Relaxed structures: LaGaO3

The amount of F in LaGaO3 was varied, by putting it in place of one O atom in cells of 40 and 10 atoms. In each cell the atoms and the lattice relaxed.

F substituting for O in LaGaO3 (R-3c), 4.17% F, relaxed in PBE (Quantum ESPRESSO):
{"group": "Amm2", "cell": {"a": 7.974, "b": 11.147, "c": 11.247}, "sites": [["F", "2a", 0, 0, 0.4526], ["Ga", "4c", 0.2503, 0, 0.9993], ["Ga", "4c", 0.267, 0, 0.5039], ["Ga", "8f", 0.2497, 0.2497, 0.2499], ["La", "2a", 0, 0, 0.2357], ["La", "2a", 0, 0, 0.7448], ["La", "2b", 0.5, 0, 0.2537], ["La", "2b", 0.5, 0, 0.7626], ["La", "4d", 0, 0.2464, 0.0047], ["La", "4e", 0.5, 0.2479, 0.9948], ["O", "2a", 0, 0, 0.9593], ["O", "2b", 0.5, 0, 0.0403], ["O", "2b", 0.5, 0, 0.5516], ["O", "4d", 0, 0.2471, 0.293], ["O", "4e", 0.5, 0.2496, 0.2068], ["O", "8f", 0.1962, 0.1243, 0.622], ["O", "8f", 0.2025, 0.1244, 0.1249], ["O", "8f", 0.2963, 0.1254, 0.8748], ["O", "8f", 0.2989, 0.1236, 0.3771]]}

F substituting for O in LaGaO3 (R-3c), 16.7% F, relaxed in PBE (Quantum ESPRESSO):
10
Lattice="2.8411 1.6403 4.6358 -2.9612 1.5964 4.727 -0.0981 -3.3627 4.727" pbc="T T T"
La -0.135 0.107 3.522
O -1.159 0.97 5.591
F 1.705 0.202 5.84
O -0.468 -1.937 6.181
Ga -0.26 -0.076 7.142
O 0.257 1.786 7.9
O -1.91 -0.35 8.25
O 0.958 -1.115 8.507
Ga -2.972 -1.642 9.357
La -0.057 -0.279 10.567
